Crystal record: Sm11Fe4In9 (Cmmm)

The starting structure is that of Tb11Ni4In9 (Cmmm), with Tb replaced by Sm, and Ni replaced by Fe.

VASP relaxed the atoms and the lattice in PBE, with PBE PAW potentials (Fe_pv, In_d, Sm_3), a 520 eV cutoff, Gaussian smearing of 0.1 eV and 2×2×7 k-points along the computed cell's own vectors. The spins are collinear and spin–orbit coupling is left out, so no moment has an orbital part. An atom's moment is the part within a sphere round it, so the atoms' moments needn't add up to the cell's. In a test, such moments on V to Ni lay typically 0.2 to 0.4 μB from measured ordered moments. In a test, a search of spin orders like the one below ended with antiparallel spins for three in four known antiferromagnets, and with parallel ones for seven in eight ferromagnets.

Computing times, on virtual CPUs of a shared server
Method | k-points | Work | Runs | Total CPU time
PBE (VASP) | 2×2×7 | 1 cell of 24 atoms, relaxed | 5 | 12 h
A total includes any relaxation, mostly from another method's geometry, and further runs for band edges, spin states, other properties or references, whose cells and meshes can differ.

The 4f electrons of Sm are frozen in the core, as in Sm³⁺, so no computed moment includes theirs. By Hund's rules the free ion has 0.71 μB, from spin and orbit together, and a crystal's field can lower that. The PBE formation energy is against the pure elements, each relaxed by the same method, and has no fitted corrections. In a test on known compounds, such values lay typically 0.05 eV per atom from measured enthalpies, and over 0.18 in one case of ten. It doesn't show whether the crystal is stable against other compounds.

Net spin moment of the 24-atom cell, without the 4f electrons of Sm: PBE gives 5.26 μB
Formation energy: PBE gives −0.320 eV/atom
Volume: PBE gives 25.35 Å³ per atom

In PBE the state given has parallel spins, and no gap or one of under 0.1 eV. Its spins started with sizes of 3 μB on Fe. The crystal was first relaxed from a start with parallel spins, and two other patterns of signs were then tried at that geometry. The first state is the one given. The nearest other had antiparallel spins that don't cancel, with a net moment of 2.55 μB for this cell, and lay 25 meV per atom of Fe above it. An order that wasn't tried may lie lower. The relaxation kept the symmetry of the atoms and their starting spins. Any distortions of under 0.02 Å were then averaged out.

The crystal is orthorhombic (Cmmm). Its 24-atom cell in POSCAR format:
Sm11Fe4In9
1.0
7.3371 -10.956 0
7.3371 10.956 0
0 0 3.7845
Fe In Sm
4 9 11
Direct
0.4508 0.2514 0.5
0.5492 0.7486 0.5
0.2514 0.4508 0.5
0.7486 0.5492 0.5
0.3692 0.8393 0.5
0.6308 0.1607 0.5
0.8393 0.3692 0.5
0.1607 0.6308 0.5
0.2204 0.0787 0.5
0.7796 0.9213 0.5
0.0787 0.2204 0.5
0.9213 0.7796 0.5
0.5 0.5 0.5
0.417 0.08 0
0.583 0.92 0
0.08 0.417 0
0.92 0.583 0
0.1628 0.8372 0
0.8372 0.1628 0
0.3736 0.6264 0
0.6264 0.3736 0
0.3108 0.3108 0
0.6892 0.6892 0
0 0 0

Spin moments in μB, without the 4f electrons of Sm, in the same order of atoms:
PBE: 1.93 1.93 1.93 1.93 −0.01 −0.01 −0.01 −0.01 −0.01 −0.01 −0.01 −0.01 −0.01 −0.17 −0.17 −0.17 −0.17 −0.03 −0.03 −0.17 −0.17 −0.16 −0.16 −0.01